Hf2Zr2SnS10 (C2/m)

The starting structure is that of HfS2 (P-3m1), with 2/5 of the Hf replaced by Zr and 1/5 of the Hf replaced by Sn in one ordered arrangement.

Our DFT code relaxed the cell in r2SCAN+D3(BJ), with our DFT code's soft PAW datasets, plane waves to 500 eV, Gaussian smearing of 0.02 eV. That geometry also served for the hybrid HSE06+D3(BJ) (our DFT code). A copy was also relaxed with rVV10 (our DFT code).

Computing times, on virtual CPUs of a shared AMD EPYC server
Method | k-points | One run
r2SCAN+D3(BJ) (our DFT code) | 7×4×7 | 2.3 min on 2 CPUs
r2SCAN+D3(BJ) (VASP) | 7×4×7 | not given
rVV10 (our DFT code) | 7×4×7 | 1.9 min on 2 CPUs
TM (VASP) | 7×4×7 | not given
r2SCAN (our DFT code) | 7×4×7 | 64 s on 2 CPUs
HISS (our DFT code) | 4×3×4 | 97 s on 4 CPUs
HSE06+D3(BJ) (our DFT code) | 4×3×4 | 86 s on 4 CPUs
One run is the wall time to compute the 15-atom cell from scratch, at fixed geometry with those k-points, plus any analysis of its bands, orbitals and charges, which differs between methods. Semilocal runs correct the energies, forces and stresses of HISS (our DFT code) and HSE06+D3(BJ) (our DFT code) for a coarse k-mesh, and a single run's time leaves them out.

The formation energy's elemental references include the S8 molecule. The HSE06+D3(BJ) k-mesh is coarse, which can put its gap about 0.05 eV off.

Property | Method and value
Band gap (eV) | r2SCAN+D3(BJ) gives 0.95, HSE06+D3(BJ) gives 1.44, rVV10 gives 0.48
Formation energy (eV/atom) | r2SCAN+D3(BJ) gives −1.606, rVV10 gives −1.437
Volume per atom (Å³) | r2SCAN+D3(BJ) gives 22.74, rVV10 gives 23.17
Bulk modulus (GPa) | rVV10 gives 38

In r2SCAN+D3(BJ) the gap is indirect; the valence edge is mainly S p. The hybrid HISS in our DFT code disagrees on the band gap, giving 1.80 eV.

At 0 K, rVV10 finds no imaginary vibration at the zone centre.

The crystal is monoclinic (C2/m). Its primitive cell in extended XYZ format, in Å:
15
Lattice="0 -3.6475 0 0.0299 0 5.8899 -15.8773 1.8238 -0.0807" pbc="T T T"
S -1.104 -1.824 1.39
S -2.079 0 4.324
S -13.768 -1.824 1.485
S -14.744 0 4.419
S -10.504 0 1.451
S -11.606 -1.824 4.493
S -7.391 -1.824 1.384
S -8.457 0 4.425
S -4.241 0 1.317
S -5.344 -1.824 4.358
Zr -3.192 -1.824 5.703
Zr -12.655 0 0.107
Sn 0 0 0
Hf -9.514 -1.824 -0.032
Hf -6.333 0 5.841